Magnetic moments of BiMnF6 (Cmme)

The starting structure is that of PbZrF6 (Cmme), with Zr replaced by Mn, and Pb replaced by Bi.

Method
VASP relaxed the atoms and the lattice in PBE+U, with PBE PAW potentials (F, Mn_pv, Bi), a 520 eV cutoff, Gaussian smearing of 0.05 eV, U = 3.9 eV on Mn d and 4×4×5 k-points along the computed cell's own vectors. r2SCAN was run once at that geometry, with no U, from the same starting spins. The spins are collinear and spin–orbit coupling is left out, so no moment has an orbital part. An atom's moment is the part within a sphere round it, so the atoms' moments needn't add up to the cell's. In a test, such moments on V to Ni lay typically 0.2 to 0.4 μB from measured ordered moments. In a test, a search of spin orders like the one below ended with antiparallel spins for three in four known antiferromagnets, and with parallel ones for seven in eight ferromagnets.

Computing times, on virtual CPUs of a shared Intel Xeon server
Method | k-points | Work | Runs | Total CPU time
PBE+U (VASP) | 4×4×5 | 1 cell of 16 atoms, relaxed | 5 | 41 min
r2SCAN (VASP) | 4×4×5 | 1 cell of 16 atoms, fixed geometry | 1 | 36 min
A total includes any relaxation, mostly from another method's geometry, and further runs for band edges, spin states, other properties or references, whose cells and meshes can differ.

A machine-learned potential finds that the relaxed structure, once disturbed, distorts and gains about 88 meV per atom or more. The atoms moved far, or the cell changed much in shape, as it relaxed. So its bonds may not be those of the starting structure. The PBE+U formation energy is against the pure elements, each relaxed by the same method but with no U on Mn. It includes the fitted corrections of Wang et al. (2021) that the Materials Project uses: −0.462 eV for each F and −1.668 eV for each Mn. In a test on known compounds, such values lay typically 0.05 eV per atom from measured enthalpies, and over 0.18 in one case of ten. It doesn't show whether the crystal is stable against other compounds.

Structure
The crystal is orthorhombic (Cmme). Its 16-atom cell in POSCAR format:
BiMnF6
1.0
4.2317 -5.1509 0
4.2317 5.1509 0
0 0 5.0125
F Mn Bi
12 2 2
Direct
0.1827 0.4319 0.2595
0.3173 0.0681 0.2595
0.4319 0.1827 0.7405
0.0681 0.3173 0.7405
0.6011 0.3989 0.1922
0.8989 0.1011 0.1922
0.3989 0.6011 0.8078
0.1011 0.8989 0.8078
0.9319 0.6827 0.2595
0.5681 0.8173 0.2595
0.6827 0.9319 0.7405
0.8173 0.5681 0.7405
0.75 0.75 0
0.25 0.25 0
0.25 0.75 0.494
0.75 0.25 0.506

Spin moments in μB, in the same order of atoms:
PBE+U: 0.00 0.00 0.00 0.00 0.00 0.00 0.00 0.00 0.00 0.00 0.00 0.00 3.87 −3.87 0.00 0.00
r2SCAN: −0.01 −0.01 −0.01 −0.01 0.00 0.00 0.00 0.00 0.01 0.01 0.01 0.01 3.77 −3.77 0.00 0.00

Results
Property | Method and value
Net spin moment of the 16-atom cell | PBE+U gives 0.00 μB, r2SCAN gives 0.00 μB
Formation energy | PBE+U gives −2.644 eV/atom
Volume | PBE+U gives 13.66 Å³ per atom

In PBE+U the state given has antiparallel spins that cancel, and a gap at the computed k-points. Its spins started with sizes of 5 μB on Mn. The crystal was first relaxed from a start with parallel spins, and one other pattern of signs was then tried at that geometry. That lay 1 meV per atom of Mn below the first state, so it was relaxed in its turn and is the one given. The first had parallel spins, with a net moment of 8.00 μB for this cell. So small a difference leaves the true order open. The relaxation kept the symmetry of the atoms and their starting spins. Any distortions of under 0.02 Å were then averaged out.